Relaxed structures: Mg2HfPb

Shear strain was applied to Mg2HfPb between [100] and [001]. The strain is the decrease of the right angle between them, in hundredths of a radian. Only the atoms relaxed in the strained cells.

Mg2HfPb (P4/mmm), relaxed in LDA (VASP):
{"group": "P4/mmm", "cell": {"a": 4.315, "c": 4.439}, "sites": [["Hf", "1a", 0, 0, 0], ["Mg", "2e", 0, 0.5, 0.5], ["Pb", "1c", 0.5, 0.5, 0]]}

Mg2HfPb (P4/mmm), relaxed in MS0 (VASP):
{"group": "P4/mmm", "cell": {"a": 4.369, "c": 4.504}, "sites": [["Hf", "1a", 0, 0, 0], ["Mg", "2e", 0, 0.5, 0.5], ["Pb", "1c", 0.5, 0.5, 0]]}

Mg2HfPb (P4/mmm), relaxed in MS2 (VASP):
{"group": "P4/mmm", "cell": {"a": 4.361, "c": 4.495}, "sites": [["Hf", "1a", 0, 0, 0], ["Mg", "2e", 0, 0.5, 0.5], ["Pb", "1c", 0.5, 0.5, 0]]}

Mg2HfPb (P4/mmm), relaxed in HISS (our DFT code):
{"group": "P4/mmm", "cell": {"a": 4.375, "c": 4.513}, "sites": [["Hf", "1a", 0, 0, 0], ["Mg", "2e", 0, 0.5, 0.5], ["Pb", "1c", 0.5, 0.5, 0]]}

Mg2HfPb (P4/mmm), +2.25% shear strain between [100] and [001], relaxed in r2SCAN (our DFT code):
{"group": "P2/m", "cell": {"a": 4.392, "b": 4.392, "c": 4.498, "beta": 91.29}, "sites": [["Hf", "1a", 0, 0, 0], ["Mg", "1f", 0, 0.5, 0.5], ["Mg", "1g", 0.5, 0, 0.5], ["Pb", "1e", 0.5, 0.5, 0]]}

Mg2HfPb (P4/mmm), +2.25% shear strain between [100] and [001], relaxed in PBEsol (our DFT code):
{"group": "P2/m", "cell": {"a": 4.365, "b": 4.364, "c": 4.493, "beta": 91.29}, "sites": [["Hf", "1a", 0, 0, 0], ["Mg", "1f", 0, 0.5, 0.5], ["Mg", "1g", 0.5, 0, 0.5], ["Pb", "1e", 0.5, 0.5, 0]]}

Mg2HfPb (P4/mmm), +2.25% shear strain between [100] and [001], relaxed in LDA (VASP):
{"group": "P2/m", "cell": {"a": 4.316, "b": 4.315, "c": 4.439, "beta": 91.29}, "sites": [["Hf", "1a", 0, 0, 0], ["Mg", "1f", 0, 0.5, 0.5], ["Mg", "1g", 0.5, 0, 0.5], ["Pb", "1e", 0.5, 0.5, 0]]}

Mg2HfPb (P4/mmm), +2.25% shear strain between [100] and [001], relaxed in MS0 (VASP):
{"group": "P2/m", "cell": {"a": 4.369, "b": 4.369, "c": 4.504, "beta": 91.29}, "sites": [["Hf", "1a", 0, 0, 0], ["Mg", "1f", 0, 0.5, 0.5], ["Mg", "1g", 0.5, 0, 0.5], ["Pb", "1e", 0.5, 0.5, 0]]}

Mg2HfPb (P4/mmm), +2.25% shear strain between [100] and [001], relaxed in HSE06 (our DFT code):
{"group": "P2/m", "cell": {"a": 4.387, "b": 4.386, "c": 4.519, "beta": 91.29}, "sites": [["Hf", "1a", 0, 0, 0], ["Mg", "1f", 0, 0.5, 0.5], ["Mg", "1g", 0.5, 0, 0.5], ["Pb", "1e", 0.5, 0.5, 0]]}

Mg2HfPb (P4/mmm), +2.25% shear strain between [100] and [001], relaxed in HISS (our DFT code):
{"group": "P2/m", "cell": {"a": 4.375, "b": 4.375, "c": 4.514, "beta": 91.29}, "sites": [["Hf", "1a", 0, 0, 0], ["Mg", "1f", 0, 0.5, 0.5], ["Mg", "1g", 0.5, 0, 0.5], ["Pb", "1e", 0.5, 0.5, 0]]}

Mg2HfPb (P4/mmm), +4.5% shear strain between [100] and [001], relaxed in r2SCAN (our DFT code):
{"group": "P2/m", "cell": {"a": 4.393, "b": 4.392, "c": 4.499, "beta": 92.58}, "sites": [["Hf", "1a", 0, 0, 0], ["Mg", "1f", 0, 0.5, 0.5], ["Mg", "1g", 0.5, 0, 0.5], ["Pb", "1e", 0.5, 0.5, 0]]}

Mg2HfPb (P4/mmm), +4.5% shear strain between [100] and [001], relaxed in PBEsol (our DFT code):
{"group": "P2/m", "cell": {"a": 4.365, "b": 4.364, "c": 4.494, "beta": 92.58}, "sites": [["Hf", "1a", 0, 0, 0], ["Mg", "1f", 0, 0.5, 0.5], ["Mg", "1g", 0.5, 0, 0.5], ["Pb", "1e", 0.5, 0.5, 0]]}

Mg2HfPb (P4/mmm), +4.5% shear strain between [100] and [001], relaxed in LDA (VASP):
{"group": "P2/m", "cell": {"a": 4.317, "b": 4.315, "c": 4.44, "beta": 92.58}, "sites": [["Hf", "1a", 0, 0, 0], ["Mg", "1f", 0, 0.5, 0.5], ["Mg", "1g", 0.5, 0, 0.5], ["Pb", "1e", 0.5, 0.5, 0]]}

Mg2HfPb (P4/mmm), +4.5% shear strain between [100] and [001], relaxed in MS0 (VASP):
{"group": "P2/m", "cell": {"a": 4.37, "b": 4.369, "c": 4.505, "beta": 92.58}, "sites": [["Hf", "1a", 0, 0, 0], ["Mg", "1f", 0, 0.5, 0.5], ["Mg", "1g", 0.5, 0, 0.5], ["Pb", "1e", 0.5, 0.5, 0]]}

Mg2HfPb (P4/mmm), +4.5% shear strain between [100] and [001], relaxed in HSE06 (our DFT code):
{"group": "P2/m", "cell": {"a": 4.387, "b": 4.386, "c": 4.52, "beta": 92.58}, "sites": [["Hf", "1a", 0, 0, 0], ["Mg", "1f", 0, 0.5, 0.5], ["Mg", "1g", 0.5, 0, 0.5], ["Pb", "1e", 0.5, 0.5, 0]]}

Mg2HfPb (P4/mmm), +4.5% shear strain between [100] and [001], relaxed in HISS (our DFT code):
{"group": "P2/m", "cell": {"a": 4.376, "b": 4.375, "c": 4.514, "beta": 92.58}, "sites": [["Hf", "1a", 0, 0, 0], ["Mg", "1f", 0, 0.5, 0.5], ["Mg", "1g", 0.5, 0, 0.5], ["Pb", "1e", 0.5, 0.5, 0]]}

Mg2HfPb (P4/mmm), +6.75% shear strain between [100] and [001], relaxed in r2SCAN (our DFT code):
{"group": "P2/m", "cell": {"a": 4.394, "b": 4.392, "c": 4.5, "beta": 93.87}, "sites": [["Hf", "1a", 0, 0, 0], ["Mg", "1f", 0, 0.5, 0.5], ["Mg", "1g", 0.5, 0, 0.5], ["Pb", "1e", 0.5, 0.5, 0]]}

Mg2HfPb (P4/mmm), +6.75% shear strain between [100] and [001], relaxed in PBEsol (our DFT code):
{"group": "P2/m", "cell": {"a": 4.367, "b": 4.364, "c": 4.495, "beta": 93.87}, "sites": [["Hf", "1a", 0, 0, 0], ["Mg", "1f", 0, 0.5, 0.5], ["Mg", "1g", 0.5, 0, 0.5], ["Pb", "1e", 0.5, 0.5, 0]]}

Mg2HfPb (P4/mmm), +6.75% shear strain between [100] and [001], relaxed in LDA (VASP):
{"group": "P2/m", "cell": {"a": 4.318, "b": 4.315, "c": 4.441, "beta": 93.87}, "sites": [["Hf", "1a", 0, 0, 0], ["Mg", "1f", 0, 0.5, 0.5], ["Mg", "1g", 0.5, 0, 0.5], ["Pb", "1e", 0.5, 0.5, 0]]}

Mg2HfPb (P4/mmm), +6.75% shear strain between [100] and [001], relaxed in MS0 (VASP):
{"group": "P2/m", "cell": {"a": 4.371, "b": 4.369, "c": 4.506, "beta": 93.87}, "sites": [["Hf", "1a", 0, 0, 0], ["Mg", "1f", 0, 0.5, 0.5], ["Mg", "1g", 0.5, 0, 0.5], ["Pb", "1e", 0.5, 0.5, 0]]}

Mg2HfPb (P4/mmm), +6.75% shear strain between [100] and [001], relaxed in MS2 (VASP):
{"group": "P2/m", "cell": {"a": 4.363, "b": 4.361, "c": 4.497, "beta": 93.87}, "sites": [["Hf", "1a", 0, 0, 0], ["Mg", "1f", 0, 0.5, 0.5], ["Mg", "1g", 0.5, 0, 0.5], ["Pb", "1e", 0.5, 0.5, 0]]}

Mg2HfPb (P4/mmm), +6.75% shear strain between [100] and [001], relaxed in HSE06 (our DFT code):
{"group": "P2/m", "cell": {"a": 4.389, "b": 4.386, "c": 4.522, "beta": 93.87}, "sites": [["Hf", "1a", 0, 0, 0], ["Mg", "1f", 0, 0.5, 0.5], ["Mg", "1g", 0.5, 0, 0.5], ["Pb", "1e", 0.5, 0.5, 0]]}

Mg2HfPb (P4/mmm), +6.75% shear strain between [100] and [001], relaxed in HISS (our DFT code):
{"group": "P2/m", "cell": {"a": 4.377, "b": 4.375, "c": 4.516, "beta": 93.87}, "sites": [["Hf", "1a", 0, 0, 0], ["Mg", "1f", 0, 0.5, 0.5], ["Mg", "1g", 0.5, 0, 0.5], ["Pb", "1e", 0.5, 0.5, 0]]}
